Relaxed structures: MoRhCo2

Films of MoRhCo2 with (11-20) faces were cut to different thicknesses. Each has the bulk's composition, and bare surfaces. The in-plane lattice was held at the bulk's, and all atoms relaxed.

MoRhCo2 (P3m1), spin-polarized, relaxed in r2SCAN:
{"group": "P3m1", "cell": {"a": 2.669, "c": 8.403}, "sites": [["Co", "1b", "1/3", "2/3", 0.7624], ["Co", "1c", "2/3", "1/3", 0.9827], ["Mo", "1b", "1/3", "2/3", 0.2472], ["Rh", "1c", "2/3", "1/3", 0.5076]]}

The (11-20) surface of MoRhCo2 (P3m1), 4.0 Å film, spin-polarized, relaxed in r2SCAN:
12
Lattice="8.4029 0 0 0 4.6222 0 0 0 15.6513" pbc="T T F"
Rh 4.161 3.919 6.502
Mo 6.316 0.724 6.601
Co 2.017 0.674 6.683
Co 0.127 3.906 6.687
Co 0.048 1.489 7.826
Rh 4.165 1.584 7.826
Co 2.065 3.033 7.826
Mo 6.294 3.183 7.826
Co 2.017 0.674 8.969
Co 0.127 3.906 8.965
Mo 6.316 0.724 9.05
Rh 4.161 3.919 9.149

The (11-20) surface of MoRhCo2 (P3m1), 4.0 Å film, spin-polarized, relaxed in PBEsol:
12
Lattice="8.2448 0 0 0 4.5896 0 0 0 15.6513" pbc="T T F"
Rh 4.079 3.895 6.522
Mo 6.248 0.719 6.563
Co 1.993 0.628 6.738
Co 0.081 3.927 6.684
Rh 4.138 1.59 7.826
Co 8.241 1.551 7.826
Co 1.961 2.901 7.826
Mo 6.203 3.158 7.826
Co 1.993 0.628 8.914
Co 0.081 3.927 8.968
Mo 6.248 0.719 9.089
Rh 4.079 3.895 9.129

The (11-20) surface of MoRhCo2 (P3m1), 5.3 Å film, spin-polarized, relaxed in r2SCAN:
16
Lattice="8.4029 0 0 0 4.6222 0 0 0 16.9769" pbc="T T F"
Rh 4.183 3.881 6.472
Mo 6.317 0.759 6.612
Co 2.055 0.642 6.812
Co 0.097 3.965 6.843
Rh 4.163 1.541 7.803
Co 0.093 1.577 7.76
Co 2.037 3.015 7.79
Mo 6.263 3.108 7.754
Co 2.037 0.704 9.187
Mo 6.263 0.797 9.222
Co 0.093 3.888 9.217
Rh 4.163 3.852 9.174
Co 0.097 1.654 10.134
Co 2.055 2.953 10.165
Mo 6.317 3.07 10.365
Rh 4.183 1.57 10.505

The (11-20) surface of MoRhCo2 (P3m1), 5.3 Å film, spin-polarized, relaxed in PBEsol:
16
Lattice="8.2448 0 0 0 4.5896 0 0 0 16.9769" pbc="T T F"
Mo 6.217 0.741 6.541
Rh 4.117 3.838 6.476
Co 2 0.601 6.859
Co 0.064 3.981 6.877
Co 0.047 1.63 7.749
Rh 4.106 1.524 7.801
Co 2.001 2.965 7.81
Mo 6.181 3.079 7.763
Co 2.001 0.67 9.167
Mo 6.181 0.784 9.214
Rh 4.106 3.819 9.175
Co 0.047 3.925 9.228
Co 0.064 1.686 10.1
Co 2 2.895 10.118
Mo 6.217 3.036 10.436
Rh 4.117 1.543 10.501

The (11-20) surface of MoRhCo2 (P3m1), 6.6 Å film, spin-polarized, relaxed in r2SCAN:
20
Lattice="8.4029 0 0 0 4.6222 0 0 0 18.3025" pbc="T T F"
Mo 6.322 0.81 6.487
Rh 4.173 3.877 6.496
Co 2.062 0.66 6.821
Co 0.082 3.964 6.796
Mo 6.29 3.125 7.721
Co 0.088 1.535 7.841
Rh 4.205 1.549 7.751
Co 2.01 3.013 7.871
Co 2.025 0.726 9.151
Mo 6.291 0.769 9.151
Co 0.085 3.809 9.151
Rh 4.157 3.853 9.151
Co 2.01 3.013 10.431
Co 0.088 1.535 10.462
Rh 4.205 1.549 10.551
Mo 6.29 3.125 10.582
Co 2.062 0.66 11.482
Co 0.082 3.964 11.506
Mo 6.322 0.81 11.816
Rh 4.173 3.877 11.806

The (11-20) surface of MoRhCo2 (P3m1), 6.6 Å film, spin-polarized, relaxed in PBEsol:
20
Lattice="8.2448 0 0 0 4.5896 0 0 0 18.3025" pbc="T T F"
Mo 6.255 0.761 6.474
Rh 4.063 3.851 6.525
Co 1.991 0.664 6.844
Co 0.101 3.942 6.8
Mo 6.204 3.115 7.716
Rh 4.14 1.539 7.751
Co 0.033 1.554 7.862
Co 1.974 2.958 7.898
Co 1.987 0.726 9.151
Mo 6.2 0.773 9.151
Co 0.052 3.812 9.151
Rh 4.075 3.817 9.151
Co 0.033 1.554 10.44
Co 1.974 2.958 10.404
Rh 4.14 1.539 10.551
Mo 6.204 3.115 10.586
Co 1.991 0.664 11.459
Co 0.101 3.942 11.503
Mo 6.255 0.761 11.829
Rh 4.063 3.851 11.778

The (11-20) surface of MoRhCo2 (P3m1), 8.0 Å film, spin-polarized, relaxed in r2SCAN:
24
Lattice="8.4029 0 0 0 4.6222 0 0 0 19.6282" pbc="T T F"
Rh 4.149 3.872 6.44
Mo 6.323 0.806 6.492
Co 2.072 0.65 6.876
Co 0.083 4.019 6.893
Mo 6.269 3.119 7.667
Rh 4.196 1.531 7.769
Co 0.108 1.615 7.844
Co 2.029 3.019 7.876
Mo 6.317 0.744 9.114
Rh 4.169 3.822 9.122
Co 2.006 0.719 9.221
Co 0.092 3.817 9.251
Co 0.092 1.506 10.377
Co 2.006 3.03 10.407
Rh 4.169 1.511 10.506
Mo 6.317 3.055 10.514
Co 2.029 0.708 11.752
Co 0.108 3.926 11.784
Rh 4.196 3.842 11.859
Mo 6.269 0.808 11.961
Co 0.083 1.708 12.735
Co 2.072 2.961 12.752
Mo 6.323 3.117 13.136
Rh 4.149 1.561 13.188

The (11-20) surface of MoRhCo2 (P3m1), 8.0 Å film, spin-polarized, relaxed in PBEsol:
24
Lattice="8.2448 0 0 0 4.5896 0 0 0 19.6282" pbc="T T F"
Mo 6.254 0.783 6.489
Rh 4.071 3.864 6.49
Co 1.989 0.651 6.889
Co 0.1 3.952 6.861
Mo 6.202 3.099 7.68
Rh 4.11 1.54 7.793
Co 0.053 1.58 7.864
Co 1.982 2.976 7.911
Mo 6.225 0.761 9.119
Rh 4.088 3.809 9.109
Co 1.973 0.717 9.211
Co 0.055 3.806 9.225
Co 0.055 1.511 10.403
Co 1.973 3.012 10.418
Rh 4.088 1.514 10.519
Mo 6.225 3.056 10.509
Co 1.982 0.681 11.717
Rh 4.11 3.835 11.835
Co 0.053 3.875 11.765
Mo 6.202 0.804 11.948
Co 1.989 2.946 12.739
Co 0.1 1.657 12.767
Rh 4.071 1.569 13.138
Mo 6.254 3.078 13.139
